Relaxed structures: Pd3PtTe4

Films of Pd3PtTe4 with (10-10) faces were cut to different thicknesses. Each has the bulk's composition, and bare surfaces. The in-plane lattice was held at the bulk's, and all atoms relaxed.

The (10-10) surface of Pd3PtTe4 (P-3m1), 3.6 Å film, relaxed in PBEsol:
8
Lattice="4.1683 0 0 0 11.2252 0 0 0 15.4065" pbc="T T F"
Te 0 1.389 6.711
Te 0 7.004 6.732
Pt 2.084 0 7.703
Pd 2.084 2.756 7.75
Pd 2.084 5.613 7.703
Pd 2.084 8.469 7.657
Te 0 4.221 8.675
Te 0 9.836 8.695

The (10-10) surface of Pd3PtTe4 (P-3m1), 7.2 Å film, relaxed in PBEsol:
16
Lattice="4.1683 0 0 0 11.2252 0 0 0 19.0163" pbc="T T F"
Te 0 1.303 6.629
Te 0 6.958 6.663
Pd 2.084 2.757 7.795
Pd 2.084 5.613 7.816
Pd 2.084 8.382 7.78
Pt 2.084 11.21 7.788
Te 0 4.205 8.762
Te 0 9.824 8.782
Te 2.084 1.402 10.234
Te 2.084 7.02 10.254
Pt 0 0.015 11.229
Pd 0 2.843 11.236
Pd 0 5.613 11.2
Pd 0 8.468 11.222
Te 2.084 4.267 12.354
Te 2.084 9.922 12.387

The (10-10) surface of Pd3PtTe4 (P-3m1), 10.8 Å film, relaxed in PBEsol:
24
Lattice="4.1683 0 0 0 11.2252 0 0 0 22.6262" pbc="T T F"
Te 0 1.274 6.618
Te 0 6.944 6.646
Pd 2.084 2.753 7.781
Pd 2.084 5.587 7.797
Pd 2.084 8.375 7.754
Pt 2.084 11.188 7.788
Te 0 4.187 8.811
Te 0 9.805 8.83
Te 2.084 1.359 10.182
Te 2.084 6.988 10.193
Pt 0 0 11.313
Pd 0 2.817 11.299
Pd 0 5.613 11.313
Pd 0 8.409 11.327
Te 2.084 4.237 12.433
Te 2.084 9.866 12.444
Te 0 1.42 13.796
Te 0 7.038 13.815
Pt 2.084 0.037 14.838
Pd 2.084 5.638 14.83
Pd 2.084 8.472 14.845
Pd 2.084 2.85 14.872
Te 0 4.282 15.98
Te 0 9.951 16.008
